Orthorhombic Ca3Mg2In3 from first principles

The starting structure is a calculated one from the Alexandria database (agm002285102).

Method
The geometry is from r2SCAN (our DFT code, 500 eV cutoff) under symmetry constraints. Values from PBEsol (our DFT code) and the machine-learned potential PET-OMat-S follow a separate relaxation.

Computing times, on virtual CPUs of a shared AMD EPYC server
Method | k-points | One run
r2SCAN (our DFT code) | 9×9×9 | 2.2 min on 1 CPU
r2SCAN (VASP) | 9×9×9 | not given
PBEsol (our DFT code) | 9×9×9 | 73 s on 1 CPU
r2SCAN+D3(BJ)-ATM (our DFT code) | 9×9×9 | 78 s on 1 CPU
HSE06 (our DFT code) | 9×9×9 | 83 s on 16 CPUs
HSE12s (our DFT code) | 9×9×9 | 62 s on 16 CPUs
PET-OMat-S | n/a | under 1 s on 1 CPU
One run is the wall time to compute the 8-atom cell from scratch, at fixed geometry with those k-points, plus any analysis of its bands, orbitals and charges, which differs between methods.

The density of states is a broadened average over interpolated bands, and can be 20% or more from the value at the Fermi level itself.

Structure
The crystal is orthorhombic (Immm). Its primitive cell in fractional coordinates:
a, b, c = 4.73, 4.959, 9.638 Å; α, β, γ = 104.91°, 104.2°, 90°
Mg 0.7538 0.7538 0.5076
Mg 0.2462 0.2462 0.4924
Ca 0 0 0
Ca 0.1283 0.6283 0.2566
Ca 0.8717 0.3717 0.7434
In 0.5 0.5 0
In 0.3566 0.8566 0.7132
In 0.6434 0.1434 0.2868

Stability
At 0 K, PBEsol finds no imaginary vibration at the zone centre, though PET-OMat-S finds a vibration that is very soft or unstable.

Properties
Property | r2SCAN | PBEsol | PET-OMat-S
Formation energy (eV/atom) | −0.387 | −0.343 | −0.324
Volume per atom (Å³) | 26.41 | 25.67 | 27.01
Bulk modulus (GPa) | n/a | 36 | 33
Density of states at E_F (states/eV per atom) | 0.38 | 0.43 | n/a
Shear modulus (GPa) | n/a | 26 | 21
Debye temperature from elasticity (K) | n/a | 279 | 254
Highest phonon at Γ (cm⁻¹) | n/a | 232 | 229

It has no band gap in r2SCAN. It has none in HSE06 or HSE12s either.